Relaxed structures: Sc2AsSe

One point defect at a time was put into Sc2AsSe: As-on-Sc antisite (next to 4 As and 2 Se); Se-on-Sc antisite (next to 4 As and 2 Se); As-on-Se antisite. The perfect cell has 32 atoms. Its lattice was held, and the atoms relaxed.

Sc2AsSe (P4/mmm), relaxed in BEEF-vdW (VASP):
{"group": "P4/mmm", "cell": {"a": 3.888, "c": 5.49}, "sites": [["As", "1b", 0, 0, 0.5], ["Sc", "1a", 0, 0, 0], ["Sc", "1d", 0.5, 0.5, 0.5], ["Se", "1c", 0.5, 0.5, 0]]}

Sc2AsSe (P4/mmm), relaxed in r2SCAN+SOC (our DFT code):
{"group": "P4/mmm", "cell": {"a": 3.864, "c": 5.457}, "sites": [["As", "1b", 0, 0, 0.5], ["Sc", "1a", 0, 0, 0], ["Sc", "1d", 0.5, 0.5, 0.5], ["Se", "1c", 0.5, 0.5, 0]]}

A neutral As-on-Sc antisite (next to 4 As and 2 Se) in Sc2AsSe (P4/mmm), 32-atom cell, relaxed in r2SCAN (our DFT code):
{"group": "I4/mmm", "cell": {"a": 10.93, "c": 10.916}, "sites": [["As", "2b", 0, 0, 0.5], ["As", "8i", 0, 0.2495, 0], ["As", "8j", 0, 0.2445, 0.5], ["Sc", "2a", 0, 0, 0], ["Sc", "4c", 0, 0.5, 0], ["Sc", "8h", 0.248, 0.248, 0], ["Sc", "16n", 0, 0.2536, 0.2476], ["Se", "4d", 0, 0.5, 0.25], ["Se", "4e", 0, 0, 0.2572], ["Se", "8f", 0.25, 0.25, 0.25]]}

A neutral As-on-Sc antisite (next to 4 As and 2 Se) in Sc2AsSe (P4/mmm), 32-atom cell, relaxed in PBEsol (our DFT code):
{"group": "I4/mmm", "cell": {"a": 10.805, "c": 10.787}, "sites": [["As", "2b", 0, 0, 0.5], ["As", "8i", 0, 0.2495, 0], ["As", "8j", 0, 0.2442, 0.5], ["Sc", "2a", 0, 0, 0], ["Sc", "4c", 0, 0.5, 0], ["Sc", "8h", 0.2478, 0.2478, 0], ["Sc", "16n", 0, 0.2538, 0.2475], ["Se", "4d", 0, 0.5, 0.25], ["Se", "4e", 0, 0, 0.2576], ["Se", "8f", 0.25, 0.25, 0.25]]}

A neutral As-on-Sc antisite (next to 4 As and 2 Se) in Sc2AsSe (P4/mmm), 32-atom cell, relaxed in BEEF-vdW (VASP):
{"group": "I4/mmm", "cell": {"a": 10.996, "c": 10.979}, "sites": [["As", "2b", 0, 0, 0.5], ["As", "8i", 0, 0.2495, 0], ["As", "8j", 0, 0.2451, 0.5], ["Sc", "2a", 0, 0, 0], ["Sc", "4c", 0, 0.5, 0], ["Sc", "8h", 0.2478, 0.2478, 0], ["Sc", "16n", 0, 0.254, 0.2475], ["Se", "4d", 0, 0.5, 0.25], ["Se", "4e", 0, 0, 0.2566], ["Se", "8f", 0.25, 0.25, 0.25]]}

A neutral As-on-Sc antisite (next to 4 As and 2 Se) in Sc2AsSe (P4/mmm), 32-atom cell, relaxed in r2SCAN+SOC (our DFT code):
{"group": "I4/mmm", "cell": {"a": 10.93, "c": 10.914}, "sites": [["As", "2b", 0, 0, 0.5], ["As", "8i", 0, 0.2496, 0], ["As", "8j", 0, 0.2446, 0.5], ["Sc", "2a", 0, 0, 0], ["Sc", "4c", 0, 0.5, 0], ["Sc", "8h", 0.248, 0.248, 0], ["Sc", "16n", 0, 0.2536, 0.2476], ["Se", "4d", 0, 0.5, 0.25], ["Se", "4e", 0, 0, 0.2572], ["Se", "8f", 0.25, 0.25, 0.25]]}

A neutral Se-on-Sc antisite (next to 4 As and 2 Se) in Sc2AsSe (P4/mmm), 32-atom cell, relaxed in r2SCAN (our DFT code):
{"group": "I4/mmm", "cell": {"a": 10.93, "c": 10.916}, "sites": [["As", "8i", 0, 0.2525, 0], ["As", "8j", 0, 0.2416, 0.5], ["Sc", "2a", 0, 0, 0], ["Sc", "4c", 0, 0.5, 0], ["Sc", "8h", 0.2487, 0.2487, 0], ["Sc", "16n", 0, 0.2488, 0.2464], ["Se", "2b", 0, 0, 0.5], ["Se", "4d", 0, 0.5, 0.25], ["Se", "4e", 0, 0, 0.2328], ["Se", "8f", 0.25, 0.25, 0.25]]}

A neutral Se-on-Sc antisite (next to 4 As and 2 Se) in Sc2AsSe (P4/mmm), 32-atom cell, relaxed in PBEsol (our DFT code):
{"group": "I4/mmm", "cell": {"a": 10.805, "c": 10.787}, "sites": [["As", "8i", 0, 0.2517, 0], ["As", "8j", 0, 0.241, 0.5], ["Sc", "2a", 0, 0, 0], ["Sc", "4c", 0, 0.5, 0], ["Sc", "8h", 0.248, 0.248, 0], ["Sc", "16n", 0, 0.2504, 0.246], ["Se", "2b", 0, 0, 0.5], ["Se", "4d", 0, 0.5, 0.25], ["Se", "4e", 0, 0, 0.2385], ["Se", "8f", 0.25, 0.25, 0.25]]}

A neutral Se-on-Sc antisite (next to 4 As and 2 Se) in Sc2AsSe (P4/mmm), 32-atom cell, relaxed in BEEF-vdW (VASP):
{"group": "I4/mmm", "cell": {"a": 10.996, "c": 10.979}, "sites": [["As", "8i", 0, 0.2523, 0], ["As", "8j", 0, 0.2423, 0.5], ["Sc", "2a", 0, 0, 0], ["Sc", "4c", 0, 0.5, 0], ["Sc", "8h", 0.2483, 0.2483, 0], ["Sc", "16n", 0, 0.2492, 0.2461], ["Se", "2b", 0, 0, 0.5], ["Se", "4d", 0, 0.5, 0.25], ["Se", "4e", 0, 0, 0.2339], ["Se", "8f", 0.25, 0.25, 0.25]]}

A neutral Se-on-Sc antisite (next to 4 As and 2 Se) in Sc2AsSe (P4/mmm), 32-atom cell, relaxed in r2SCAN+SOC (our DFT code):
{"group": "I4/mmm", "cell": {"a": 10.93, "c": 10.914}, "sites": [["As", "8i", 0, 0.2525, 0], ["As", "8j", 0, 0.2417, 0.5], ["Sc", "2a", 0, 0, 0], ["Sc", "4c", 0, 0.5, 0], ["Sc", "8h", 0.2487, 0.2487, 0], ["Sc", "16n", 0, 0.2489, 0.2464], ["Se", "2b", 0, 0, 0.5], ["Se", "4d", 0, 0.5, 0.25], ["Se", "4e", 0, 0, 0.2329], ["Se", "8f", 0.25, 0.25, 0.25]]}

A neutral As-on-Se antisite in Sc2AsSe (P4/mmm), 32-atom cell, relaxed in r2SCAN (our DFT code):
{"group": "I4/mmm", "cell": {"a": 10.93, "c": 10.916}, "sites": [["As", "2a", 0, 0, 0], ["As", "16n", 0, 0.2505, 0.2505], ["Sc", "4d", 0, 0.5, 0.25], ["Sc", "4e", 0, 0, 0.2458], ["Sc", "8f", 0.25, 0.25, 0.25], ["Sc", "8i", 0, 0.2445, 0], ["Sc", "8j", 0, 0.2494, 0.5], ["Se", "2b", 0, 0, 0.5], ["Se", "4c", 0, 0.5, 0], ["Se", "8h", 0.2497, 0.2497, 0.5]]}

A neutral As-on-Se antisite in Sc2AsSe (P4/mmm), 32-atom cell, relaxed in PBEsol (our DFT code):
{"group": "I4/mmm", "cell": {"a": 10.805, "c": 10.787}, "sites": [["As", "2a", 0, 0, 0], ["As", "16n", 0, 0.2504, 0.2504], ["Sc", "4d", 0, 0.5, 0.25], ["Sc", "4e", 0, 0, 0.2466], ["Sc", "8f", 0.25, 0.25, 0.25], ["Sc", "8i", 0, 0.2455, 0], ["Sc", "8j", 0, 0.2496, 0.5], ["Se", "2b", 0, 0, 0.5], ["Se", "4c", 0, 0.5, 0], ["Se", "8h", 0.2498, 0.2498, 0.5]]}

A neutral As-on-Se antisite in Sc2AsSe (P4/mmm), 32-atom cell, relaxed in BEEF-vdW (VASP):
{"group": "I4/mmm", "cell": {"a": 10.996, "c": 10.979}, "sites": [["As", "2a", 0, 0, 0], ["As", "16n", 0, 0.2505, 0.2505], ["Sc", "4d", 0, 0.5, 0.25], ["Sc", "4e", 0, 0, 0.2456], ["Sc", "8f", 0.25, 0.25, 0.25], ["Sc", "8i", 0, 0.2439, 0], ["Sc", "8j", 0, 0.2493, 0.5], ["Se", "2b", 0, 0, 0.5], ["Se", "4c", 0, 0.5, 0], ["Se", "8h", 0.2497, 0.2497, 0.5]]}

A neutral As-on-Se antisite in Sc2AsSe (P4/mmm), 32-atom cell, relaxed in r2SCAN+SOC (our DFT code):
{"group": "I4/mmm", "cell": {"a": 10.93, "c": 10.914}, "sites": [["As", "2a", 0, 0, 0], ["As", "16n", 0, 0.2506, 0.2505], ["Sc", "4d", 0, 0.5, 0.25], ["Sc", "4e", 0, 0, 0.2458], ["Sc", "8f", 0.25, 0.25, 0.25], ["Sc", "8i", 0, 0.2445, 0], ["Sc", "8j", 0, 0.2493, 0.5], ["Se", "2b", 0, 0, 0.5], ["Se", "4c", 0, 0.5, 0], ["Se", "8h", 0.2497, 0.2497, 0.5]]}
